Relaxed structures: TiTaTe4

In TiTaTe4, every Te atom was replaced by S or Se. Each began in the structure of TiTaTe4, and the atoms and the lattice relaxed within its symmetry.

TiTaTe4 (P-3m1), relaxed in r2SCAN+rVV10 (VASP):
{"group": "P-3m1", "cell": {"a": 3.743, "c": 13.608}, "sites": [["Ta", "1a", 0, 0, 0], ["Te", "2d", "1/3", "2/3", 0.3737], ["Te", "2d", "1/3", "2/3", 0.869], ["Ti", "1b", 0, 0, 0.5]]}

TiTaS4 (P-3m1), relaxed in r2SCAN+rVV10 (VASP):
{"group": "P-3m1", "cell": {"a": 3.387, "c": 11.666}, "sites": [["S", "2d", "1/3", "2/3", 0.3784], ["S", "2d", "1/3", "2/3", 0.8705], ["Ta", "1a", 0, 0, 0], ["Ti", "1b", 0, 0, 0.5]]}

TiTaSe4 (P-3m1), relaxed in rev-vdW-DF2 (VASP):
{"group": "P-3m1", "cell": {"a": 3.495, "c": 12.266}, "sites": [["Se", "2d", "1/3", "2/3", 0.3728], ["Se", "2d", "1/3", "2/3", 0.8652], ["Ta", "1a", 0, 0, 0], ["Ti", "1b", 0, 0, 0.5]]}

TiTaSe4 (P-3m1), relaxed in r2SCAN+rVV10 (VASP):
{"group": "P-3m1", "cell": {"a": 3.519, "c": 12.373}, "sites": [["Se", "2d", "1/3", "2/3", 0.376], ["Se", "2d", "1/3", "2/3", 0.8688], ["Ta", "1a", 0, 0, 0], ["Ti", "1b", 0, 0, 0.5]]}
